Relaxed structures: MnAs

In MnAs, every Mn atom was replaced by Ti, Cr or Ni. Each began in the structure of MnAs, and the atoms and the lattice relaxed within its symmetry.

MnAs (P63/mmc), spin-polarized, unstable to distortion according to a learned potential, relaxed in vdW-DF2 (SIESTA) (doubtful):
{"group": "P6_3/mmc", "cell": {"a": 3.86, "c": 5.802}, "sites": [["As", "2c", "1/3", "2/3", 0.25], ["Mn", "2a", 0, 0, 0]]}

CrAs (P63/mmc), spin-polarized, unstable to distortion according to a learned potential, relaxed in PBEsol (VASP):
{"group": "P6_3/mmc", "cell": {"a": 3.58, "c": 5.52}, "sites": [["As", "2c", "1/3", "2/3", 0.25], ["Cr", "2a", 0, 0, 0]]}

NiAs (P63/mmc), relaxed in vdW-DF2 (SIESTA):
{"group": "P6_3/mmc", "cell": {"a": 3.766, "c": 5.277}, "sites": [["As", "2c", "1/3", "2/3", 0.25], ["Ni", "2a", 0, 0, 0]]}

NiAs (P63/mmc), held on the lattice of MnAs, spin-polarized, relaxed in PBEsol (VASP):
{"group": "P6_3/mmc", "cell": {"a": 3.573, "c": 5.349}, "sites": [["As", "2c", "1/3", "2/3", 0.25], ["Ni", "2a", 0, 0, 0]]}
